Relaxed structures: Cu9Zn2Ge

One point defect at a time was put into Cu9Zn2Ge: Ge-on-Cu antisite (site 3 of 4); Ge vacancy; B interstitial. The perfect cell has 48 atoms. Its lattice was held, and the atoms relaxed.

A neutral Ge-on-Cu antisite (site 3 of 4) in Cu9Zn2Ge (P4/mmm), 48-atom cell, relaxed in r2SCAN:
{"group": "I4mm", "cell": {"a": 7.411, "c": 21.072}, "sites": [["Cu", "2a", 0, 0, 0.3346], ["Cu", "2a", 0, 0, 0.4996], ["Cu", "2a", 0, 0, 0.6672], ["Cu", "2a", 0, 0, 0.8335], ["Cu", "2a", 0, 0, 0.9987], ["Cu", "4b", 0, 0.5, 0.1671], ["Cu", "4b", 0, 0.5, 0.3334], ["Cu", "4b", 0, 0.5, 0.4993], ["Cu", "8d", 0, 0.2497, 0.7509], ["Cu", "8d", 0, 0.25, 0.4165], ["Cu", "8d", 0, 0.2502, 0.5831], ["Cu", "8d", 0, 0.2503, 0.9156], ["Cu", "8d", 0, 0.2521, 0.0836], ["Cu", "8d", 0, 0.2521, 0.2502], ["Ge", "2a", 0, 0, 0.1669], ["Ge", "8c", 0.2492, 0.2492, 0], ["Zn", "8c", 0.2429, 0.2429, 0.6674], ["Zn", "8c", 0.2496, 0.2496, 0.3327]]}

A neutral Ge-on-Cu antisite (site 3 of 4) in Cu9Zn2Ge (P4/mmm), 48-atom cell, relaxed in PBEsol:
{"group": "I4mm", "cell": {"a": 7.375, "c": 21.029}, "sites": [["Cu", "2a", 0, 0, 0.3342], ["Cu", "2a", 0, 0, 0.4996], ["Cu", "2a", 0, 0, 0.6671], ["Cu", "2a", 0, 0, 0.8336], ["Cu", "2a", 0, 0, 0.999], ["Cu", "4b", 0, 0.5, 0.1671], ["Cu", "4b", 0, 0.5, 0.3336], ["Cu", "4b", 0, 0.5, 0.4991], ["Cu", "8d", 0, 0.2497, 0.7509], ["Cu", "8d", 0, 0.2497, 0.4164], ["Cu", "8d", 0, 0.2502, 0.5831], ["Cu", "8d", 0, 0.2502, 0.9157], ["Cu", "8d", 0, 0.2521, 0.0836], ["Cu", "8d", 0, 0.2524, 0.2502], ["Ge", "2a", 0, 0, 0.1671], ["Ge", "8c", 0.2492, 0.2492, 0], ["Zn", "8c", 0.243, 0.243, 0.6674], ["Zn", "8c", 0.2496, 0.2496, 0.3327]]}

A neutral Ge vacancy in Cu9Zn2Ge (P4/mmm), 48-atom cell, relaxed in r2SCAN:
{"group": "I4/mmm", "cell": {"a": 7.411, "c": 21.072}, "sites": [["Cu", "8h", 0.249, 0.249, 0], ["Cu", "16m", 0.2482, 0.2482, 0.3337], ["Cu", "16n", 0, 0.246, 0.419], ["Cu", "16n", 0, 0.2497, 0.2498], ["Cu", "16n", 0, 0.25, 0.0844], ["Ge", "2a", 0, 0, 0], ["Ge", "4c", 0, 0.5, 0], ["Zn", "4e", 0, 0, 0.1676], ["Zn", "4e", 0, 0, 0.335], ["Zn", "8g", 0, 0.5, 0.1668]]}

A neutral Ge vacancy in Cu9Zn2Ge (P4/mmm), 48-atom cell, relaxed in PBEsol:
{"group": "I4/mmm", "cell": {"a": 7.375, "c": 21.029}, "sites": [["Cu", "8h", 0.2493, 0.2493, 0], ["Cu", "16m", 0.2482, 0.2482, 0.3338], ["Cu", "16n", 0, 0.2456, 0.4191], ["Cu", "16n", 0, 0.2499, 0.2498], ["Cu", "16n", 0, 0.25, 0.0843], ["Ge", "2a", 0, 0, 0], ["Ge", "4c", 0, 0.5, 0], ["Zn", "4e", 0, 0, 0.1676], ["Zn", "4e", 0, 0, 0.3348], ["Zn", "8g", 0, 0.5, 0.1666]]}

A neutral B interstitial in Cu9Zn2Ge (P4/mmm), 48-atom cell, relaxed in r2SCAN:
{"group": "Immm", "cell": {"a": 7.411, "b": 7.411, "c": 21.072}, "sites": [["B", "2d", 0, 0.5, 0], ["Cu", "4e", 0.2407, 0.5, 0.5], ["Cu", "4f", 0.2306, 0, 0.5], ["Cu", "4i", 0, 0, 0.0879], ["Cu", "4i", 0, 0, 0.2501], ["Cu", "4i", 0, 0, 0.4129], ["Cu", "4j", 0, 0.5, 0.0936], ["Cu", "4j", 0, 0.5, 0.2492], ["Cu", "4j", 0, 0.5, 0.4141], ["Cu", "8k", 0.25, 0.25, 0.25], ["Cu", "8m", 0.2466, 0, 0.3309], ["Cu", "8m", 0.2474, 0.5, 0.3314], ["Cu", "16o", 0.2497, 0.2497, 0.0851], ["Ge", "4g", 0, 0.2222, 0], ["Ge", "4h", 0, 0.2524, 0.5], ["Zn", "8l", 0, 0.246, 0.1695], ["Zn", "8l", 0, 0.251, 0.3318]]}

A neutral B interstitial in Cu9Zn2Ge (P4/mmm), 48-atom cell, relaxed in PBEsol:
{"group": "Immm", "cell": {"a": 7.375, "b": 7.375, "c": 21.029}, "sites": [["B", "2d", 0, 0.5, 0], ["Cu", "4e", 0.2403, 0.5, 0.5], ["Cu", "4f", 0.2305, 0, 0.5], ["Cu", "4i", 0, 0, 0.0881], ["Cu", "4i", 0, 0, 0.25], ["Cu", "4i", 0, 0, 0.4129], ["Cu", "4j", 0, 0.5, 0.0933], ["Cu", "4j", 0, 0.5, 0.2493], ["Cu", "4j", 0, 0.5, 0.4141], ["Cu", "8k", 0.25, 0.25, 0.25], ["Cu", "8m", 0.2466, 0, 0.3309], ["Cu", "8m", 0.2473, 0.5, 0.3316], ["Cu", "16o", 0.2493, 0.2501, 0.0848], ["Ge", "4g", 0, 0.2206, 0], ["Ge", "4h", 0, 0.2524, 0.5], ["Zn", "8l", 0, 0.2463, 0.1694], ["Zn", "8l", 0, 0.2509, 0.3319]]}
